Relaxed structures: MgLa2FeO6

In MgLa2FeO6 at 6 GPa, every La atom was replaced by Y, Ce, Gd or Lu. Each began in the structure of MgLa2FeO6, and the atoms and the lattice relaxed at 6 GPa within its symmetry.

MgLa2FeO6 (C2/m), at 6 GPa, spin-polarized, relaxed in PBEsol (VASP):
{"group": "C2/m", "cell": {"a": 9.274, "b": 5.337, "c": 5.428, "beta": 125.5}, "sites": [["Fe", "2d", 0, 0.5, 0.5], ["La", "4i", 0.2494, 0, 0.7464], ["Mg", "2a", 0, 0, 0], ["O", "4i", 0.2412, 0.5, 0.8044], ["O", "8j", 0.0336, 0.257, 0.2934]]}

MgY2FeO6 (C2/m), at 6 GPa, spin-polarized, relaxed in PBEsol (VASP):
{"group": "C2/m", "cell": {"a": 9.045, "b": 5.193, "c": 5.306, "beta": 124.57}, "sites": [["Fe", "2d", 0, 0.5, 0.5], ["Mg", "2a", 0, 0, 0], ["O", "4i", 0.2383, 0.5, 0.8403], ["O", "8j", 0.0581, 0.2547, 0.3181], ["Y", "4i", 0.2475, 0, 0.7303]]}

MgCe2FeO6 (C2/m), at 6 GPa, spin-polarized, relaxed in PBEsol (GPAW) (doubtful):
{"group": "C2/m", "cell": {"a": 9.388, "b": 5.377, "c": 5.444, "beta": 124.92}, "sites": [["Ce", "4i", 0.2485, 0, 0.7298], ["Fe", "2d", 0, 0.5, 0.5], ["Mg", "2a", 0, 0, 0], ["O", "4i", 0.2469, 0.5, 0.8667], ["O", "8j", 0.0675, 0.2495, 0.3185]]}

MgGd2FeO6 (C2/m), at 6 GPa, spin-polarized, relaxed in PBEsol (VASP):
{"group": "C2/m", "cell": {"a": 9.101, "b": 5.221, "c": 5.353, "beta": 124.93}, "sites": [["Fe", "2d", 0, 0.5, 0.5], ["Gd", "4i", 0.2479, 0, 0.7349], ["Mg", "2a", 0, 0, 0], ["O", "4i", 0.2392, 0.5, 0.8325], ["O", "8j", 0.0528, 0.2552, 0.3131]]}
